Relaxed structures: CaGaAlS4

One point defect at a time was put into CaGaAlS4: Al vacancy; S vacancy (4-fold site); S interstitial. The perfect cell has 56 atoms. Its lattice was held, and the atoms relaxed.

CaGaAlS4 (Cmcm), relaxed in PBEsol:
{"group": "Cmcm", "cell": {"a": 7.478, "b": 11.273, "c": 7.431}, "sites": [["Al", "4c", 0, 0.3616, 0.25], ["Ca", "4a", 0, 0, 0], ["Ga", "4c", 0, 0.3583, 0.75], ["S", "8f", 0, 0.246, 0.0027], ["S", "8g", 0.2234, 0.4995, 0.25]]}

A neutral Al vacancy in CaGaAlS4 (Cmcm), 56-atom cell, spin-polarized, relaxed in PBEsol:
55
Lattice="-7.4783 0 -7.4307 7.4783 0 -7.4307 0 -11.2726 7.4307" pbc="T T T"
S -1.935 -0.052 -12.901
S 0.089 -2.827 -11.14
Ca 0.199 -0.06 -11.097
Ga -0.323 -7.19 -9.299
S 1.506 -5.811 -9.299
S -1.834 -5.501 -9.299
Al -0.016 -4.09 -9.299
Ga -3.662 -1.587 -9.299
Ga 3.818 -1.316 -9.299
S -5.377 -0.022 -9.299
Ca 3.656 -5.54 -7.477
S 0.089 -2.827 -7.459
S 3.816 -2.789 -7.463
Ca 0.199 -0.06 -7.502
S -0.747 -8.479 -7.392
S -3.66 -2.863 -7.417
S 1.57 -5.794 -5.652
S -1.935 -0.052 -5.698
Ga 0.003 -4.069 -5.589
Al -3.666 -1.553 -5.568
Al 3.813 -1.553 -5.601
Al -0.226 -7.165 -5.502
S -1.778 -5.54 -5.545
S 4.401 -8.399 -3.852
S -0.083 -8.532 -3.753
Ca 3.632 -5.632 -3.775
S 3.819 -2.863 -3.751
S -3.904 -8.374 -3.657
Ca -3.823 -5.54 -3.692
S -3.662 -2.789 -3.706
S 0.143 -2.85 -3.716
Ca 0.029 -0.118 -3.728
S -2.019 -11.228 -1.869
S 2.102 -11.16 -1.869
Al -3.731 -9.728 -1.869
Ga -0.09 -7.273 -1.869
S 1.627 -5.728 -1.869
S -1.717 -5.634 -1.869
Al -0.013 -4.114 -1.869
S -1.804 -0.059 -1.869
S -3.904 -8.374 -0.08
S -0.083 -8.532 0.015
Ca 3.632 -5.632 0.037
S 0.143 -2.85 -0.022
Ca 0.029 -0.118 -0.009
S 4.401 -8.399 0.114
Ga -3.53 -9.68 1.731
S -5.279 -11.194 1.83
Al -0.226 -7.165 1.764
S -1.778 -5.54 1.808
S 2.199 -11.194 1.863
S 1.57 -5.794 1.914
Ga 0.003 -4.069 1.851
Ga 3.948 -9.68 1.962
S -0.747 -8.479 3.654

A neutral Al vacancy in CaGaAlS4 (Cmcm), 56-atom cell, spin-polarized, relaxed in r2SCAN:
55
Lattice="-7.5477 0 -7.4686 7.5477 0 -7.4686 0 -11.3134 7.4686" pbc="T T T"
S 0.049 -2.857 -11.196
Ca 0.191 -0.06 -11.157
Ga -0.34 -7.198 -9.347
S 1.496 -5.828 -9.347
S -1.844 -5.513 -9.347
Al -0.025 -4.106 -9.347
Ga -3.72 -1.579 -9.347
Ga 3.841 -1.324 -9.347
Ca 3.7 -5.567 -7.518
S 0.049 -2.857 -7.498
S -3.742 -2.844 -7.456
S 3.806 -2.787 -7.488
Ca 0.191 -0.06 -7.537
S -0.707 -8.486 -7.427
S 1.583 -5.801 -5.683
S -1.971 -0.071 -5.719
S -1.772 -5.577 -5.568
Ga -0.003 -4.088 -5.62
Al -3.718 -1.552 -5.595
Al 3.83 -1.552 -5.63
Al -0.203 -7.181 -5.526
S 5.577 -0.071 -5.506
S 4.443 -8.444 -3.866
S -0.023 -8.534 -3.773
Ca 3.675 -5.643 -3.798
S 3.806 -2.844 -3.769
S -3.881 -8.427 -3.678
Ca -3.847 -5.567 -3.708
S 0.104 -2.883 -3.737
S -3.741 -2.787 -3.737
Ca 0.023 -0.126 -3.746
S -5.424 -11.306 -1.878
S -2.058 -11.278 -1.878
S 2.111 -11.225 -1.878
Al -3.754 -9.767 -1.878
Ga -0.059 -7.288 -1.878
S -1.707 -5.663 -1.878
S 1.646 -5.727 -1.878
Al -0.013 -4.134 -1.878
S -1.828 -0.112 -1.878
S -3.881 -8.427 -0.078
S -0.023 -8.534 0.016
Ca 3.675 -5.643 0.041
S 0.104 -2.883 -0.02
Ca 0.023 -0.126 -0.011
S 4.443 -8.444 0.11
S -5.32 -11.223 1.843
Ga -3.553 -9.726 1.751
Al -0.203 -7.181 1.77
S -1.772 -5.577 1.811
S 2.228 -11.223 1.869
S 1.583 -5.801 1.926
Ga -0.003 -4.088 1.863
Ga 3.995 -9.726 1.961
S -0.707 -8.486 3.67

A neutral S vacancy (4-fold site) in CaGaAlS4 (Cmcm), 56-atom cell, relaxed in PBEsol:
55
Lattice="-7.4783 0 -7.4307 7.4783 0 -7.4307 0 -11.2726 7.4307" pbc="T T T"
S 0.006 -2.78 -11.134
Ca -0.051 -0.002 -11.148
Ga 0.001 -7.236 -9.288
S -1.666 -5.636 -9.288
S 1.67 -5.638 -9.288
Al 0.011 -4.072 -9.288
Ga -3.778 -1.618 -9.288
Ga 4.118 -1.24 -9.288
S 1.905 -0.064 -9.288
S 3.789 -2.758 -7.501
S 0.014 -8.517 -7.417
Ca 3.738 -5.526 -7.435
S -3.752 -2.881 -7.404
S 0.006 -2.78 -7.443
Ca -7.458 -0.01 -7.404
Ca -0.051 -0.002 -7.429
Al -0.002 -7.204 -5.576
S -1.677 -5.655 -5.572
S 1.666 -5.644 -5.575
Ga -0.014 -4.043 -5.574
Al 3.734 -1.593 -5.604
S -5.426 -0.02 -5.581
S 2.053 -0.02 -5.565
S 5.393 -0.01 -5.627
Al -3.745 -1.593 -5.542
S -2.085 -0.01 -5.519
S 0.03 -8.5 -3.741
S -3.745 -8.38 -3.706
Ca 3.736 -5.692 -3.712
Ca -3.74 -5.526 -3.711
S 3.727 -2.881 -3.742
S 0.013 -2.77 -3.689
Ca 0.02 -0.01 -3.742
S 3.827 -8.516 -3.64
S -3.689 -2.758 -3.645
S -5.457 -11.26 -1.858
S -2.136 -11.26 -1.858
Al 3.58 -9.881 -1.858
Al -3.783 -9.68 -1.858
Ga 0.003 -7.242 -1.858
S -1.665 -5.636 -1.858
S 1.673 -5.635 -1.858
Al 0 -4.082 -1.858
S 3.827 -8.516 -0.076
S 0.03 -8.5 0.026
S -3.745 -8.38 -0.009
Ca 3.736 -5.692 -0.004
S 0.013 -2.77 -0.027
Ga -3.765 -9.682 1.848
Ga 3.714 -9.682 1.868
Al -0.002 -7.204 1.861
S -1.677 -5.655 1.857
S 1.666 -5.644 1.859
Ga -0.014 -4.043 1.859
S 0.014 -8.517 3.702

A neutral S vacancy (4-fold site) in CaGaAlS4 (Cmcm), 56-atom cell, relaxed in r2SCAN:
55
Lattice="-7.5477 0 -7.4686 7.5477 0 -7.4686 0 -11.3134 7.4686" pbc="T T T"
S 0.002 -2.815 -11.191
Ca -0.049 -0.003 -11.206
Ga 0 -7.253 -9.336
S -1.671 -5.652 -9.336
S 1.673 -5.655 -9.336
Al 0.011 -4.094 -9.336
Ga -3.805 -1.615 -9.336
Ga 4.131 -1.236 -9.336
S 1.92 -0.041 -9.336
S 0.002 -8.525 -7.455
Ca 3.773 -5.551 -7.474
S 0.002 -2.815 -7.481
S 3.821 -2.749 -7.53
Ca -0.049 -0.003 -7.466
S -3.783 -2.864 -7.44
Ca -7.506 -0.011 -7.434
S 5.442 -0.012 -5.659
Al -0.005 -7.224 -5.605
S -1.682 -5.677 -5.601
S 1.67 -5.671 -5.603
Ga -0.012 -4.067 -5.602
Al -3.771 -1.589 -5.569
Al 3.777 -1.589 -5.634
S -5.455 -0.023 -5.604
S 2.093 -0.023 -5.599
S -2.105 -0.012 -5.544
S 0.014 -8.507 -3.762
S 3.765 -2.864 -3.763
Ca 0.042 -0.011 -3.769
S 3.844 -8.566 -3.659
S -3.784 -8.439 -3.724
Ca 3.772 -5.708 -3.731
Ca -3.775 -5.551 -3.729
S 0.011 -2.805 -3.706
S -3.726 -2.749 -3.673
S -5.49 -11.299 -1.867
S -2.161 -11.298 -1.867
Al 3.607 -9.921 -1.867
Al -3.811 -9.726 -1.867
Ga 0 -7.261 -1.867
S -1.669 -5.651 -1.867
S 1.677 -5.656 -1.867
Al 0.003 -4.105 -1.867
S 3.844 -8.566 -0.076
S 0.014 -8.507 0.027
S -3.784 -8.439 -0.01
Ca 3.772 -5.708 -0.004
S 0.011 -2.805 -0.028
Ga -3.791 -9.726 1.86
Ga 3.757 -9.726 1.874
Al -0.005 -7.224 1.87
S -1.682 -5.677 1.867
S 1.67 -5.671 1.869
Ga -0.012 -4.067 1.868
S 0.002 -8.525 3.721

A neutral S interstitial in CaGaAlS4 (Cmcm), 56-atom cell, relaxed in PBEsol:
57
Lattice="-7.4783 0 -7.4307 7.4783 0 -7.4307 0 -11.2726 7.4307" pbc="T T T"
S -2.06 -0.092 -12.746
S 0.029 -2.735 -11.358
Ga 0.064 -7.224 -9.588
Al 0.004 -4.059 -9.531
S -5.43 -0.059 -9.082
S -2.086 -0.076 -9.058
Ga -3.763 -1.68 -9.048
Ga 3.756 -1.632 -9.046
S 2.046 -0.078 -9.021
S -0.015 -8.5 -7.707
S -0.058 -2.766 -7.685
Ca 0.012 -11.231 -7.198
S -3.857 -2.961 -7.189
S 3.697 -2.91 -7.178
Ca 0.023 -0.009 -7.219
Al -0.053 -7.189 -5.86
S -1.709 -5.627 -5.835
S 1.631 -5.646 -5.779
Ga -0.038 -4.029 -5.807
Al -3.77 -1.643 -5.359
S -2.031 -0.169 -5.442
S 2.129 -11.244 -5.305
Al 3.735 -1.636 -5.32
S 2.077 -0.066 -5.29
S -0.092 -8.478 -4.014
Ca -3.768 -5.674 -3.959
S -0.056 -2.709 -3.954
S 4.659 -8.404 -3.858
Ca 3.71 -5.709 -3.901
Ca -0.003 -11.237 -3.485
S -3.733 -2.901 -3.491
S 3.746 -2.949 -3.496
S -3.663 -8.412 -3.323
S 3.046 -8.086 -2.574
Ga -0.038 -7.149 -2.154
S 5.848 -5.652 -2.116
S -5.785 -5.599 -2.067
S -1.745 -5.588 -2.083
S 1.551 -5.464 -2.085
Al -0.131 -3.969 -2.09
S 5.34 -11.202 -1.597
Al -3.749 -9.797 -1.603
Al 3.616 -9.767 -1.182
S 0.078 -8.475 -0.292
Ca 3.705 -5.792 -0.306
Ca -3.745 -5.654 -0.178
S -0.14 -2.682 -0.237
S -3.755 -8.426 0.14
S 3.789 -8.433 0.578
Al 0.066 -7.158 1.551
S 1.677 -5.558 1.584
Ga -0.032 -3.994 1.61
S -1.645 -5.644 1.654
Ga -3.603 -9.764 1.914
Ga 3.761 -9.774 2.347
S 0.295 -8.485 3.373
Ca -0.06 -11.228 3.929
